Relaxed structures: LiBiS2

Superlattices of LiBiS2 and LiSbS2 were built with (110) interfaces. Each has n planes of Bi and then n of Sb, and n was varied. Indices refer to the conventional cell of the ordered crystal (P4/mmm). On the cubic axes of the simpler crystal in which Li and Bi aren't told apart, (110) is of the type {100}. Each stands free: its atoms and lattice relaxed, so the two kinds of layer share one in-plane lattice. The two pure crystals are given unstrained, in the same structure.

LiBiS2 (P4/mmm), unstable to distortion according to a learned potential, relaxed in r2SCAN (VASP):
{"group": "P4/mmm", "cell": {"a": 3.982, "c": 5.425}, "sites": [["Bi", "1d", 0.5, 0.5, 0.5], ["Li", "1a", 0, 0, 0], ["S", "1b", 0, 0, 0.5], ["S", "1c", 0.5, 0.5, 0]]}

LiBiS2 (P4/mmm), unstable to distortion according to a learned potential, relaxed in PBE+D3(BJ) (GPAW):
{"group": "P4/mmm", "cell": {"a": 3.946, "c": 5.389}, "sites": [["Bi", "1d", 0.5, 0.5, 0.5], ["Li", "1a", 0, 0, 0], ["S", "1b", 0, 0, 0.5], ["S", "1c", 0.5, 0.5, 0]]}

LiBiS2 (P4/mmm), unstable to distortion according to a learned potential, relaxed in revTPSS (VASP):
{"group": "P4/mmm", "cell": {"a": 3.975, "c": 5.429}, "sites": [["Bi", "1d", 0.5, 0.5, 0.5], ["Li", "1a", 0, 0, 0], ["S", "1b", 0, 0, 0.5], ["S", "1c", 0.5, 0.5, 0]]}

LiBiS2 (P4/mmm), unstable to distortion according to a learned potential, relaxed in vdW-DF-C09 (SIESTA):
{"group": "P4/mmm", "cell": {"a": 3.993, "c": 5.447}, "sites": [["Bi", "1d", 0.5, 0.5, 0.5], ["Li", "1a", 0, 0, 0], ["S", "1b", 0, 0, 0.5], ["S", "1c", 0.5, 0.5, 0]]}

Li2BiSbS4 (P4/mmm), 1 + 1 superlattice, unstable to distortion according to a learned potential, relaxed in PBE (VASP):
{"group": "P4/mmm", "cell": {"a": 5.599, "c": 5.376}, "sites": [["Bi", "1b", 0, 0, 0.5], ["Li", "2f", 0, 0.5, 0], ["S", "1a", 0, 0, 0], ["S", "1c", 0.5, 0.5, 0], ["S", "2e", 0, 0.5, 0.5], ["Sb", "1d", 0.5, 0.5, 0.5]]}

Li2BiSbS4 (P4/mmm), 1 + 1 superlattice, unstable to distortion according to a learned potential, relaxed in PBE+D3(BJ) (GPAW):
{"group": "P4/mmm", "cell": {"a": 5.511, "c": 5.315}, "sites": [["Bi", "1b", 0, 0, 0.5], ["Li", "2f", 0, 0.5, 0], ["S", "1a", 0, 0, 0], ["S", "1c", 0.5, 0.5, 0], ["S", "2e", 0, 0.5, 0.5], ["Sb", "1d", 0.5, 0.5, 0.5]]}

Li2BiSbS4 (P4/mmm), 1 + 1 superlattice, unstable to distortion according to a learned potential, relaxed in revTPSS (VASP):
{"group": "P4/mmm", "cell": {"a": 5.555, "c": 5.356}, "sites": [["Bi", "1b", 0, 0, 0.5], ["Li", "2f", 0, 0.5, 0], ["S", "1a", 0, 0, 0], ["S", "1c", 0.5, 0.5, 0], ["S", "2e", 0, 0.5, 0.5], ["Sb", "1d", 0.5, 0.5, 0.5]]}

Li2BiSbS4 (P4/mmm), 1 + 1 superlattice, unstable to distortion according to a learned potential, relaxed in vdW-DF-C09 (SIESTA):
{"group": "P4/mmm", "cell": {"a": 5.584, "c": 5.378}, "sites": [["Bi", "1b", 0, 0, 0.5], ["Li", "2f", 0, 0.5, 0], ["S", "1a", 0, 0, 0], ["S", "1c", 0.5, 0.5, 0], ["S", "2e", 0, 0.5, 0.5], ["Sb", "1d", 0.5, 0.5, 0.5]]}

Li2BiSbS4 (Pmma), 2 + 2 superlattice, unstable to distortion according to a learned potential, relaxed in PBE (VASP):
{"group": "Pmma", "cell": {"a": 5.589, "b": 5.377, "c": 11.216}, "sites": [["Bi", "2f", 0.25, 0.5, 0.1247], ["Li", "2e", 0.25, 0, 0.3781], ["Li", "2e", 0.25, 0, 0.8659], ["S", "2e", 0.25, 0, 0.127], ["S", "2e", 0.25, 0, 0.6243], ["S", "2f", 0.25, 0.5, 0.3806], ["S", "2f", 0.25, 0.5, 0.8703], ["Sb", "2f", 0.25, 0.5, 0.6223]]}

Li2BiSbS4 (Pmma), 2 + 2 superlattice, unstable to distortion according to a learned potential, relaxed in revTPSS (VASP):
{"group": "Pmma", "cell": {"a": 5.546, "b": 5.357, "c": 11.113}, "sites": [["Bi", "2f", 0.25, 0.5, 0.1252], ["Li", "2e", 0.25, 0, 0.3763], ["Li", "2e", 0.25, 0, 0.8704], ["S", "2e", 0.25, 0, 0.1254], ["S", "2e", 0.25, 0, 0.6245], ["S", "2f", 0.25, 0.5, 0.3796], ["S", "2f", 0.25, 0.5, 0.8698], ["Sb", "2f", 0.25, 0.5, 0.6232]]}

Li2BiSbS4 (Pmma), 2 + 2 superlattice, unstable to distortion according to a learned potential, relaxed in vdW-DF-C09 (SIESTA):
{"group": "Pmma", "cell": {"a": 5.574, "b": 5.38, "c": 11.178}, "sites": [["Bi", "2f", 0.25, 0.5, 0.1253], ["Li", "2e", 0.25, 0, 0.377], ["Li", "2e", 0.25, 0, 0.8718], ["S", "2e", 0.25, 0, 0.1251], ["S", "2e", 0.25, 0, 0.6246], ["S", "2f", 0.25, 0.5, 0.379], ["S", "2f", 0.25, 0.5, 0.8704], ["Sb", "2f", 0.25, 0.5, 0.6236]]}

LiSbS2 (P4/mmm), unstable to distortion according to a learned potential, relaxed in r2SCAN (VASP):
{"group": "P4/mmm", "cell": {"a": 3.883, "c": 5.256}, "sites": [["Li", "1a", 0, 0, 0], ["S", "1b", 0, 0, 0.5], ["S", "1c", 0.5, 0.5, 0], ["Sb", "1d", 0.5, 0.5, 0.5]]}

LiSbS2 (P4/mmm), unstable to distortion according to a learned potential, relaxed in PBE (VASP):
{"group": "P4/mmm", "cell": {"a": 3.908, "c": 5.286}, "sites": [["Li", "1a", 0, 0, 0], ["S", "1b", 0, 0, 0.5], ["S", "1c", 0.5, 0.5, 0], ["Sb", "1d", 0.5, 0.5, 0.5]]}

LiSbS2 (P4/mmm), unstable to distortion according to a learned potential, relaxed in PBE+D3(BJ) (GPAW):
{"group": "P4/mmm", "cell": {"a": 3.843, "c": 5.221}, "sites": [["Li", "1a", 0, 0, 0], ["S", "1b", 0, 0, 0.5], ["S", "1c", 0.5, 0.5, 0], ["Sb", "1d", 0.5, 0.5, 0.5]]}

LiSbS2 (P4/mmm), unstable to distortion according to a learned potential, relaxed in revTPSS (VASP):
{"group": "P4/mmm", "cell": {"a": 3.877, "c": 5.261}, "sites": [["Li", "1a", 0, 0, 0], ["S", "1b", 0, 0, 0.5], ["S", "1c", 0.5, 0.5, 0], ["Sb", "1d", 0.5, 0.5, 0.5]]}

LiSbS2 (P4/mmm), unstable to distortion according to a learned potential, relaxed in vdW-DF-C09 (SIESTA):
{"group": "P4/mmm", "cell": {"a": 3.901, "c": 5.292}, "sites": [["Li", "1a", 0, 0, 0], ["S", "1b", 0, 0, 0.5], ["S", "1c", 0.5, 0.5, 0], ["Sb", "1d", 0.5, 0.5, 0.5]]}
